Relaxed structures: AgCu2I4

In AgCu2I4, one Cu atom in 8 was replaced by Zn or Cd. All runs used one cell of 28 atoms, in which the atoms and the lattice relaxed.

AgCu2I4 (P-42m), relaxed in r2SCAN+D3(BJ)-ATM:
{"group": "P-42m", "cell": {"a": 5.948, "c": 6.275}, "sites": [["Ag", "1a", 0, 0, 0], ["Cu", "2f", 0, 0.5, 0.5], ["I", "4n", 0.2654, 0.2654, 0.2623]]}

Zn substituting for Cu in AgCu2I4 (P-42m), 1 in 8, relaxed in r2SCAN:
{"group": "I222", "cell": {"a": 11.993, "b": 12.041, "c": 12.778}, "sites": [["Ag", "8k", 0.2476, 0.0035, 0.2526], ["Cu", "2a", 0, 0, 0], ["Cu", "2c", 0, 0, 0.5], ["Cu", "2d", 0, 0.5, 0], ["Cu", "8k", 0.2478, 0.2523, 0.0027], ["I", "8k", 0.1179, 0.1312, 0.1172], ["I", "8k", 0.1182, 0.3684, 0.8834], ["I", "8k", 0.1185, 0.1311, 0.6171], ["I", "8k", 0.1206, 0.3678, 0.3809], ["Zn", "2b", 0, 0.5, 0.5]]}

Zn substituting for Cu in AgCu2I4 (P-42m), 1 in 8, relaxed in PBEsol:
{"group": "I222", "cell": {"a": 11.798, "b": 11.85, "c": 12.471}, "sites": [["Ag", "8k", 0.2482, 0.0031, 0.2521], ["Cu", "2a", 0, 0, 0], ["Cu", "2c", 0, 0, 0.5], ["Cu", "2d", 0, 0.5, 0], ["Cu", "8k", 0.248, 0.2519, 0.0021], ["I", "8k", 0.1168, 0.1324, 0.1189], ["I", "8k", 0.1168, 0.3673, 0.8815], ["I", "8k", 0.1177, 0.132, 0.6188], ["I", "8k", 0.1198, 0.3654, 0.3784], ["Zn", "2b", 0, 0.5, 0.5]]}

Cd substituting for Cu in AgCu2I4 (P-42m), 1 in 8, relaxed in r2SCAN:
{"group": "I222", "cell": {"a": 12.095, "b": 12.098, "c": 12.789}, "sites": [["Ag", "8k", 0.2454, 0.0048, 0.2538], ["Cd", "2b", 0, 0.5, 0.5], ["Cu", "2a", 0, 0, 0], ["Cu", "2c", 0, 0, 0.5], ["Cu", "2d", 0, 0.5, 0], ["Cu", "8k", 0.2453, 0.2548, 0.0013], ["I", "8k", 0.1163, 0.3702, 0.8823], ["I", "8k", 0.119, 0.1307, 0.1156], ["I", "8k", 0.1194, 0.1309, 0.6151], ["I", "8k", 0.1275, 0.3588, 0.3729]]}

Cd substituting for Cu in AgCu2I4 (P-42m), 1 in 8, relaxed in PBEsol:
{"group": "I222", "cell": {"a": 11.892, "b": 11.907, "c": 12.476}, "sites": [["Ag", "8k", 0.2467, 0.004, 0.253], ["Cd", "2b", 0, 0.5, 0.5], ["Cu", "2a", 0, 0, 0], ["Cu", "2c", 0, 0, 0.5], ["Cu", "2d", 0, 0.5, 0], ["Cu", "8k", 0.2459, 0.2543, 0.0008], ["I", "8k", 0.1152, 0.369, 0.8804], ["I", "8k", 0.1182, 0.1317, 0.1172], ["I", "8k", 0.1186, 0.1316, 0.6169], ["I", "8k", 0.1259, 0.3562, 0.3703]]}

Cd substituting for Cu in AgCu2I4 (P-42m), 1 in 8, relaxed in r2SCAN+D3(BJ)-ATM:
{"group": "I222", "cell": {"a": 12.006, "b": 12.029, "c": 12.613}, "sites": [["Ag", "8k", 0.2458, 0.0046, 0.2537], ["Cd", "2b", 0, 0.5, 0.5], ["Cu", "2a", 0, 0, 0], ["Cu", "2c", 0, 0, 0.5], ["Cu", "2d", 0, 0.5, 0], ["Cu", "8k", 0.2453, 0.2548, 0.0013], ["I", "8k", 0.1149, 0.3689, 0.8807], ["I", "8k", 0.1178, 0.1318, 0.1169], ["I", "8k", 0.1182, 0.1321, 0.6166], ["I", "8k", 0.1262, 0.3573, 0.3712]]}
